Crystal record: KRbNaInF6 (F-43m)

KRbNaInF6 was modelled from Rb2LiInF6 (Fm-3m) by replacing Li by Na, then replacing 50% of the Rb by K in an ordered pattern.

Structure relaxed by HSE06 in our DFT code. Also run on that structure: G0W0@r2SCAN (VASP). Relaxed separately: r2SCAN (our DFT code).

Computing times, on virtual CPUs of a shared AMD EPYC server
Method | k-points | One run
HSE06 (our DFT code) | 6×6×6 | 48 s on 4 CPUs
r2SCAN (our DFT code) | 6×6×6 | 37 s on 1 CPU
r2SCAN+D3(BJ) (GPAW) | 6×6×6 | not given
DD-PBE0 (VASP) | 3×3×3 | not given
G0W0@r2SCAN (VASP) | 3×3×3 | not given
evGW0@r2SCAN (VASP) | 3×3×3 | not given
G0W0+BSE (VASP) | 4×4×4 | not given
One run is the wall time to compute the 10-atom cell from scratch, at fixed geometry with those k-points, plus any analysis of its bands, orbitals and charges, which differs between methods. One run of DD-PBE0 (VASP) leaves out the run for its permittivity. The time of a method with +BSE in its name includes its semilocal bands and screening, but not the run whose gap it borrows.

The G0W0@r2SCAN gap is rough, as its basis and k-mesh aren't fully converged.

Band gap (eV): HSE06 gives 7.66, G0W0@r2SCAN gives 9.57, r2SCAN gives 6.43
Formation energy (eV/atom): HSE06 gives −2.849, r2SCAN gives −3.005
Volume per atom (Å³): HSE06 gives 16.40, r2SCAN gives 15.91
Harmonic-mean electron mass (m_e): r2SCAN gives 0.582

The self-consistent evGW0@r2SCAN in the program VASP gives a band gap of 10.01 eV. LMBJ in the program VASP has no result, as it failed a test of convergence. Excitons were added by the Bethe-Salpeter equation (G0W0+BSE, in VASP), on PBEsol bands moved rigidly to the gap of G0W0@r2SCAN. In tests, such excitons' binding energies lay up to 35% above those of published calculations. The ions are held still. In a polar crystal their screening weakens the real binding, at times severalfold if it is well under 1 eV. The equation's k-mesh and limited bands can put its refractive index 5% off, or 10% near the absorption edge. Too narrow a borrowed gap puts the excitons too low by as much, and an index too high. In G0W0+BSE, the lowest direct exciton's binding energy is 2.16 eV, the lowest bright exciton's energy is 7.87 eV and the mean refractive index at 589 nm is 1.44. The binding energy counts from the smallest direct gap, and that exciton is dark or weak.

At 0 K, HSE06 finds it unstable, with imaginary vibration at the zone centre (down to 57i cm⁻¹).

The crystal is cubic (F-43m). Its primitive cell in JSON:
{"lattice_angstrom": [[0.0, 4.3447, 4.3447], [4.3447, 0.0, 4.3447], [4.3447, 4.3447, 0.0]], "species": ["Na", "F", "F", "F", "F", "F", "F", "K", "Rb", "In"], "fractional": [[0.0, 0.0, 0.0], [0.7387, 0.2613, 0.2613], [0.2613, 0.7387, 0.7387], [0.2613, 0.7387, 0.2613], [0.7387, 0.2613, 0.7387], [0.2613, 0.2613, 0.7387], [0.7387, 0.7387, 0.2613], [0.25, 0.25, 0.25], [0.75, 0.75, 0.75], [0.5, 0.5, 0.5]]}